Relaxed structures: BaZrO3

In BaZrO3, every Ba atom was replaced by Ca, Sr or Pb. Each began in the structure of BaZrO3, and the atoms and the lattice relaxed within its symmetry.

SrZrO3 (Pm-3m), held on the lattice of BaZrO3, relaxed in PBE (VASP):
{"group": "Pm-3m", "cell": {"a": 4.236}, "sites": [["O", "3c", 0, 0.5, 0.5], ["Sr", "1a", 0, 0, 0], ["Zr", "1b", 0.5, 0.5, 0.5]]}
